Relaxed structures: RuNbO4

Biaxial strain was applied to RuNbO4 in the (100) plane. Positive strain is tensile. Indices refer to the conventional cell of the ordered crystal (Cmmm). On the tetragonal axes of the simpler crystal in which Nb and Ru aren't told apart, (100) is of the type {110}. The atoms and the rest of the lattice relaxed, so that the only stress is the imposed one.

RuNbO4 (Cmmm), +0.8% biaxial strain in the (100) plane, spin-polarized, relaxed in PBE (Quantum ESPRESSO):
{"group": "Cmmm", "cell": {"a": 6.666, "b": 6.785, "c": 3.071}, "sites": [["Nb", "2a", 0, 0, 0], ["O", "4g", 0.1994, 0.5, 0], ["O", "4j", 0, 0.1951, 0.5], ["Ru", "2c", 0, 0.5, 0.5]]}

RuNbO4 (Cmmm), +1.6% biaxial strain in the (100) plane, spin-polarized, relaxed in PBE (Quantum ESPRESSO):
{"group": "Cmmm", "cell": {"a": 6.628, "b": 6.839, "c": 3.095}, "sites": [["Nb", "2a", 0, 0, 0], ["O", "4g", 0.1978, 0.5, 0], ["O", "4j", 0, 0.1937, 0.5], ["Ru", "2c", 0, 0.5, 0.5]]}

RuNbO4 (Cmmm), +2.4% biaxial strain in the (100) plane, spin-polarized, relaxed in PBE (Quantum ESPRESSO):
{"group": "Cmmm", "cell": {"a": 6.572, "b": 6.893, "c": 3.119}, "sites": [["Nb", "2a", 0, 0, 0], ["O", "4g", 0.1951, 0.5, 0], ["O", "4j", 0, 0.1923, 0.5], ["Ru", "2c", 0, 0.5, 0.5]]}

RuNbO4 (Cmmm), +2.4% biaxial strain in the (100) plane, other dimensions held, spin-polarized, relaxed in PBE (Quantum ESPRESSO):
{"group": "Cmmm", "cell": {"a": 6.693, "b": 6.893, "c": 3.119}, "sites": [["Nb", "2a", 0, 0, 0], ["O", "4g", 0.1981, 0.5, 0], ["O", "4j", 0, 0.1921, 0.5], ["Ru", "2c", 0, 0.5, 0.5]]}
